Relaxed structures: PtSiS

In PtSiS, a fraction x of the Si atoms was replaced by Sn. Every composition used one cell of 12 atoms with 4 of these sites, and the atoms and the lattice relaxed.

PtSiS (Pca21), relaxed in OFR2 (VASP):
{"group": "Pca2_1", "cell": {"a": 5.781, "b": 5.858, "c": 5.732}, "sites": [["Pt", "4a", 0.011, 0.2397, 0.0001], ["S", "4a", 0.1118, 0.6401, 0.1043], ["Si", "4a", 0.1086, 0.1319, 0.3885]]}

PtSiS (Pca21), relaxed in AM05 (SIESTA):
{"group": "Pca2_1", "cell": {"a": 5.769, "b": 5.836, "c": 5.722}, "sites": [["Pt", "4a", 0.0087, 0.2431, 0.9997], ["S", "4a", 0.1121, 0.6398, 0.1054], ["Si", "4a", 0.1101, 0.1311, 0.3878]]}

Pt4SnSi3S4 (P1), relaxed in PBEsol (our DFT code):
12
Lattice="5.8585 0.0607 0.0566 0.0615 5.9083 -0.0693 0.0562 -0.068 5.8198" pbc="T T T"
Pt 3.023 4.539 -0.003
S 0.672 3.769 0.549
S 3.604 2.171 0.634
Sn 0.736 0.692 2.184
Si 3.658 5.122 2.265
Pt 3.043 1.454 2.967
Pt 5.822 4.384 2.953
S 2.333 3.789 3.517
S 5.191 2.208 3.612
Si 2.377 0.769 5.164
Si 5.295 5.123 5.161
Pt 0.102 1.387 5.671

Pt4SnSi3S4 (P1), relaxed in OFR2 (VASP):
12
Lattice="5.8794 0.0555 0.0511 0.0562 5.9377 -0.0639 0.0508 -0.0628 5.8362" pbc="T T T"
Pt 3.046 4.577 -0.002
S 0.671 3.79 0.548
S 3.615 2.175 0.629
Sn 0.723 0.705 2.201
Si 3.656 5.145 2.274
Pt 3.037 1.441 2.976
Pt 5.821 4.422 2.961
S 2.335 3.81 3.521
S 5.202 2.218 3.616
Si 2.386 0.778 5.183
Si 5.316 5.145 5.176
Pt 0.11 1.379 5.69

Pt2SnSiS2 (P21), relaxed in PBEsol (our DFT code):
{"group": "P2_1", "cell": {"a": 5.949, "b": 5.907, "c": 5.993, "beta": 92.11}, "sites": [["Pt", "2a", 0.0169, 0.4824, 0.732], ["Pt", "2a", 0.4859, 0.512, 0.2401], ["S", "2a", 0.1198, 0.6123, 0.3729], ["S", "2a", 0.3867, 0.1097, 0.3593], ["Si", "2a", 0.3943, 0.391, 0.8599], ["Sn", "2a", 0.1234, 0.8782, 0.8795]]}

Pt2SnSiS2 (P21), relaxed in OFR2 (VASP):
{"group": "P2_1", "cell": {"a": 5.97, "b": 5.926, "c": 6.021, "beta": 91.9}, "sites": [["Pt", "2a", 0.0197, 0.4825, 0.7356], ["Pt", "2a", 0.4885, 0.5122, 0.2368], ["S", "2a", 0.1202, 0.6117, 0.3729], ["S", "2a", 0.3867, 0.1085, 0.3586], ["Si", "2a", 0.3954, 0.3915, 0.86], ["Sn", "2a", 0.121, 0.8792, 0.8781]]}

Pt2SnSiS2 (P21), relaxed in AM05 (SIESTA):
{"group": "P2_1", "cell": {"a": 5.963, "b": 5.919, "c": 6.009, "beta": 92.25}, "sites": [["Pt", "2a", 0.0169, 0.4816, 0.7308], ["Pt", "2a", 0.4845, 0.5121, 0.2399], ["S", "2a", 0.1201, 0.6124, 0.3734], ["S", "2a", 0.3865, 0.1102, 0.3593], ["Si", "2a", 0.3947, 0.3912, 0.8595], ["Sn", "2a", 0.1241, 0.878, 0.8801]]}

Pt4Sn3SiS4 (P1), relaxed in PBEsol (our DFT code):
12
Lattice="6.0382 0.0476 -0.0379 0.0482 6.051 -0.0511 -0.0377 -0.0503 6.0163" pbc="T T T"
Pt 3.025 4.49 0.079
S 3.785 2.271 0.684
S 0.752 3.818 0.668
Sn 0.703 0.754 2.245
Si 3.716 5.208 2.285
Pt 3.135 1.473 2.895
Pt 5.964 4.481 2.851
S 5.317 2.279 3.64
S 2.376 3.855 3.596
Sn 5.296 5.282 5.234
Sn 2.299 0.771 5.267
Pt 5.965 1.657 5.906

Pt4Sn3SiS4 (P1), relaxed in OFR2 (VASP):
12
Lattice="6.0601 0.0427 -0.0337 0.0432 6.0751 -0.0467 -0.0335 -0.0459 6.0353" pbc="T T T"
Pt 3.05 4.525 0.087
S 3.799 2.275 0.685
S 0.753 3.833 0.666
Sn 0.697 0.766 2.261
Si 3.717 5.227 2.3
Pt 3.131 1.456 2.911
Pt 5.965 4.518 2.867
S 2.383 3.876 3.605
S 5.334 2.283 3.653
Sn 2.318 0.779 5.293
Sn 5.327 5.296 5.261
Pt 6.006 1.639 5.934

PtSnS (Pca21), relaxed in OFR2 (VASP):
{"group": "Pca2_1", "cell": {"a": 6.137, "b": 6.142, "c": 6.116}, "sites": [["Pt", "4a", 0.0079, 0.7349, 0.4948], ["S", "4a", 0.1199, 0.6275, 0.1167], ["Sn", "4a", 0.1171, 0.133, 0.3813]]}

PtSnS (Pca21), relaxed in AM05 (SIESTA):
{"group": "Pca2_1", "cell": {"a": 6.137, "b": 6.142, "c": 6.113}, "sites": [["Pt", "4a", 0.0121, 0.7296, 0.4939], ["S", "4a", 0.12, 0.6262, 0.1181], ["Sn", "4a", 0.1188, 0.1325, 0.3807]]}
